Crystal record: MnW3B8 (Pm)

This crystal was derived from MoB2 (R-3m) by replacing Mo by Mn, then replacing 75% of the Mn by W in an ordered pattern.

We optimised the atoms and lattice with plane-wave r2SCAN in VASP, keeping the symmetry. For comparison we relaxed it with PBEsol (GPAW) and the machine-learned potential SevenNet-l3i5.

Computing times, on virtual CPUs of a shared Intel Xeon server
Method | k-points | One run
r2SCAN (VASP) | 11×7×5 | not given
r2SCAN (GPAW) | 11×7×5 | 6.5 min on 8 CPUs
PBEsol (GPAW) | 11×7×5 | 2.7 min on 8 CPUs
r2SCAN-L (VASP) | 11×7×5 | not given
SevenNet-l3i5 | n/a | 1.6 s on 1 CPU
PBEsol+DMFT (w2dynamics) | 12×8×6 | not given
One run is the wall time to compute the 12-atom cell from scratch, at fixed geometry with those k-points, plus any analysis of its bands, orbitals and charges, which differs between methods. DMFT's k-points and times are for primitive cells, which can have fewer atoms, and one run covers its bands and all the iterations of its loop.

r2SCAN tends to overstate a metal's moments. The formation energy's elemental references include antiferromagnetic fcc Mn. The density of states is a broadened average over interpolated bands, and can be 20% or more from the value at the Fermi level itself. The spins were started parallel, and another order may lie lower.

Monoclinic, Pm (No. 6), with a = 5.182 Å, b = 2.991 Å, c = 7.182 Å, β = 104.2°
B 1a (0.816, 0, 0.454), 1b (0.317, 1/2, 0.455), 1a (0.179, 0, 0.541), 1b (0.681, 1/2, 0.543), 1a (0.667, 0, 0.004), 1b (0.172, 1/2, 0.005), 1a (0.338, 0, 0.003), 1b (0.830, 1/2, 0.000)
W 1a (0.925, 0, 0.768), 1b (0.421, 1/2, 0.769), 1a (0.075, 0, 0.223)
Mn 1b (0.580, 1/2, 0.237)

Property | r2SCAN | PBEsol | SevenNet-l3i5
Formation energy (eV/atom) | −0.302 | −0.359 | −0.377
Spin moment per atom (μB) | 0.25 | 0.06 | n/a
Volume per atom (Å³) | 8.99 | 8.74 | 9.02
Bulk modulus (GPa) | n/a | n/a | 311
Density of states within 0.4 eV of E_F (states/eV per atom) | 0.28 | 0.33 | n/a

It has no band gap in r2SCAN, and the states at the Fermi level are mainly W d and Mn d. Dynamical mean-field theory (PBEsol+DMFT in w2dynamics; U = 6 eV and J = 0.76 eV on Mn d) describes the paramagnet at 600 K. Such results depend on U and J. The paramagnet is a metal whose quasiparticles are damped, so its mass enhancement is rough. It has a mass enhancement of 1.7 and unscreened d moments of up to 1.2 μB.

At 0 K, SevenNet-l3i5 finds no imaginary vibration in a supercell of 48 atoms. Its r2SCAN energy of mixing from MnB2 and WB2 in the R-3m structure is −11 meV/atom.